Relaxed structures: PtP2

In PtP2, one P atom in 32 was replaced by As or Te. All runs used one cell of 48 atoms, in which the atoms and the lattice relaxed.

As substituting for P in PtP2 (Pa-3), 1 in 32, relaxed in r2SCAN (VASP):
{"group": "R3", "cell": {"a": 16.223, "c": 9.913}, "sites": [["As", "3a", 0, 0, 0.3888], ["P", "3a", 0, 0, 0.617], ["P", "9b", 0.0003, 0.5002, 0.3896], ["P", "9b", 0.0017, 0.5008, 0.609], ["P", "9b", 0.0101, 0.8796, 0.1302], ["P", "9b", 0.0101, 0.38, 0.13], ["P", "9b", 0.036, 0.8224, 0.4633], ["P", "9b", 0.0465, 0.7033, 0.2034], ["P", "9b", 0.0466, 0.2034, 0.2032], ["P", "9b", 0.1302, 0.0103, 0.8703], ["P", "9b", 0.1561, 0.4527, 0.2031], ["P", "9b", 0.1768, 0.7135, 0.4634], ["Pt", "3a", 0, 0, 0.0005], ["Pt", "9b", 0.0001, 0.5, 0.0001], ["Pt", "9b", 0.0833, 0.9166, 0.6672], ["Pt", "9b", 0.0836, 0.6668, 0.6665], ["Pt", "9b", 0.0836, 0.4168, 0.6665], ["Pt", "9b", 0.1704, 0.0852, 0.3321]]}

As substituting for P in PtP2 (Pa-3), 1 in 32, relaxed in PBEsol (VASP):
{"group": "R3", "cell": {"a": 16.146, "c": 9.861}, "sites": [["As", "3a", 0, 0, 0.388], ["P", "3a", 0, 0, 0.6186], ["P", "9b", 0.0003, 0.5002, 0.3884], ["P", "9b", 0.0019, 0.5009, 0.61], ["P", "9b", 0.0093, 0.3796, 0.1296], ["P", "9b", 0.0093, 0.8793, 0.1299], ["P", "9b", 0.0363, 0.823, 0.4629], ["P", "9b", 0.0461, 0.7037, 0.2038], ["P", "9b", 0.0462, 0.2038, 0.2036], ["P", "9b", 0.1298, 0.0096, 0.8707], ["P", "9b", 0.1568, 0.453, 0.2035], ["P", "9b", 0.1761, 0.7132, 0.4629], ["Pt", "3a", 0, 0, 0.0006], ["Pt", "9b", 0.0001, 0.5001, 0.0001], ["Pt", "9b", 0.0833, 0.9166, 0.667], ["Pt", "9b", 0.0836, 0.6668, 0.6664], ["Pt", "9b", 0.0837, 0.4168, 0.6664], ["Pt", "9b", 0.1706, 0.0853, 0.3321]]}

Te substituting for P in PtP2 (Pa-3), 1 in 32, relaxed in r2SCAN (VASP):
{"group": "R3", "cell": {"a": 16.324, "c": 9.914}, "sites": [["P", "3a", 0, 0, 0.6331], ["P", "9b", 0.0001, 0.5001, 0.388], ["P", "9b", 0.004, 0.5019, 0.6077], ["P", "9b", 0.0096, 0.3795, 0.1293], ["P", "9b", 0.0102, 0.8789, 0.1289], ["P", "9b", 0.0358, 0.8206, 0.4638], ["P", "9b", 0.0458, 0.7035, 0.2039], ["P", "9b", 0.0468, 0.2042, 0.2027], ["P", "9b", 0.1305, 0.0105, 0.871], ["P", "9b", 0.1548, 0.4511, 0.2036], ["P", "9b", 0.1769, 0.7136, 0.463], ["Pt", "3a", 0, 0, 0.0008], ["Pt", "9b", 0.0003, 0.5002, 0.0002], ["Pt", "9b", 0.0838, 0.6667, 0.6659], ["Pt", "9b", 0.0838, 0.9159, 0.6674], ["Pt", "9b", 0.0839, 0.417, 0.6659], ["Pt", "9b", 0.1759, 0.0878, 0.3311], ["Te", "3a", 0, 0, 0.3889]]}

Te substituting for P in PtP2 (Pa-3), 1 in 32, relaxed in PBEsol (VASP):
{"group": "R3", "cell": {"a": 16.234, "c": 9.865}, "sites": [["P", "3a", 0, 0, 0.636], ["P", "9b", 0.0001, 0.5001, 0.3866], ["P", "9b", 0.0043, 0.5021, 0.6085], ["P", "9b", 0.0088, 0.3791, 0.1288], ["P", "9b", 0.0094, 0.8787, 0.1287], ["P", "9b", 0.0361, 0.8213, 0.4633], ["P", "9b", 0.0455, 0.704, 0.2043], ["P", "9b", 0.0463, 0.2045, 0.2031], ["P", "9b", 0.13, 0.0097, 0.8713], ["P", "9b", 0.1555, 0.4515, 0.2041], ["P", "9b", 0.1761, 0.7132, 0.4625], ["Pt", "3a", 0, 0, 0.0008], ["Pt", "9b", 0.0003, 0.5002, 0.0002], ["Pt", "9b", 0.0838, 0.916, 0.6672], ["Pt", "9b", 0.0838, 0.6667, 0.6659], ["Pt", "9b", 0.0839, 0.4169, 0.6659], ["Pt", "9b", 0.176, 0.0879, 0.3309], ["Te", "3a", 0, 0, 0.3892]]}
